Crystal record: C6H10BrNPbS2 (P-1)

C6H10BrNPbS2 was derived from C6H10INPbS2 (P-1) by replacing I by Br.

How was it computed?
HSE06+D3: hybrid DFT (VASP), gave the structure
r2SCAN+D3(BJ): meta-GGA DFT (our DFT code), relaxed for itself

Computing times, on virtual CPUs of a shared AMD EPYC server
Method | k-points | One run
HSE06+D3 (VASP) | 4×2×2 | not given
r2SCAN+D3(BJ) (our DFT code) | 5×2×2 | 1.9 min on 1 CPU
r2SCAN+D3(BJ) (VASP) | 5×2×2 | not given
DD-PBE0 (VASP) | 3×1×1 | not given
One run is the wall time to compute the 42-atom cell from scratch, at fixed geometry with those k-points, plus any analysis of its bands, orbitals and charges, which differs between methods. One run of DD-PBE0 (VASP) leaves out the run for its permittivity. Semilocal runs correct the energies, forces and stresses of HSE06+D3 (VASP) for a coarse k-mesh, and a single run's time leaves them out.

Spin-orbit coupling is left out of the properties listed below, though the crystal holds Pb. The formation energy's elemental references include the Br2 molecule, diamond-cubic C and the S8 molecule. HSE06+D3 (VASP): In tests on layered crystals, this functional mostly had a layer's own lattice within 1%, but put the layers 2 to 3% too far apart. The HSE06+D3 k-mesh is coarse, which can put its gap about 0.05 eV off.

Where are the atoms?
Triclinic, P-1 (No. 2), with a = 4.486 Å, b = 11.042 Å, c = 11.392 Å, α = 110.2°, β = 96.5°, γ = 97.7°
H 2i (0.291, 0.6238, 0.2446), 2i (0.006, 0.4418, 0.8873), 2i (0.118, 0.8024, 0.1872), 2i (0.261, 0.2550, 0.8051), 2i (0.724, 0.1348, 0.5857), 2i (0.050, 0.0695, 0.6100), 2i (0.376, 0.2385, 0.5679), 2i (0.057, 0.1806, 0.4460), 2i (0.203, 0.4256, 0.5350), 2i (0.174, 0.6304, 0.4533)
C 2i (0.694, 0.4384, 0.2292), 2i (0.049, 0.6186, 0.2130), 2i (0.023, 0.2452, 0.7632), 2i (0.031, 0.8386, 0.3774), 2i (0.129, 0.2333, 0.5481), 2i (0.066, 0.3717, 0.5801)
N 2i (0.125, 0.4453, 0.7169)
S 2i (0.679, 0.3472, 0.0707), 2i (0.470, 0.3751, 0.3142)
Br 2i (0.614, 0.0213, 0.1820)
Pb 2i (0.221, 0.1700, 0.0943)

What does the calculation predict?
Property | HSE06+D3 | r2SCAN+D3(BJ)
Band gap (eV) | 4.08 | 3.41
Formation energy (eV/atom) | n/a | −0.254
Volume per atom (Å³) | 12.32 | 11.84

In HSE06+D3 the gap is nearly direct. The machine-learned potential PET-OMAD-S+D3(BJ) disagrees on the volume per atom, giving 10.92 Å³.

What is known of its stability?
At 0 K, rVV10 in our DFT code finds no imaginary vibration at the zone centre, though the machine-learned potential PET-OMAD-S+D3(BJ) finds almost no stiffness against one strain.